Relaxed structures: GaAlO3

Films of GaAlO3 were cut with (0001) or (10-11) faces. Each has the bulk's composition, and bare surfaces. Indices refer to the conventional cell of the ordered crystal (R-3). On the hexagonal axes of the simpler crystal in which Al and Ga aren't told apart, (0001) is of the type {0001}. The in-plane lattice was held at the bulk's, and all atoms relaxed.

The (10-11) surface of GaAlO3 (R-3), 8.1 Å film, relaxed in PBE (VASP):
20
Lattice="4.9321 0 0 -2.466 4.691 0 0 0 20.6742" pbc="T T F"
O 3.534 1.202 6.346
Ga 0.107 1.795 7.12
O 1.322 3.195 7.228
Al 2.824 0.048 7.446
O 1.058 0.257 7.759
O -0.811 2.656 8.698
Al 2.536 3.557 8.762
O 3.6 0.143 9.129
Ga -0.026 1.655 10.055
O 1.763 2.276 10.101
Ga 2.492 0.444 10.619
O -1.763 4.513 10.574
O 3.798 1.956 11.545
Al 2.397 3.232 11.912
O 0.811 4.133 11.976
O 1.408 1.842 12.915
Al -0.358 2.051 13.228
O -1.322 3.594 13.446
Ga 2.359 0.304 13.554
O 3.864 0.897 14.328
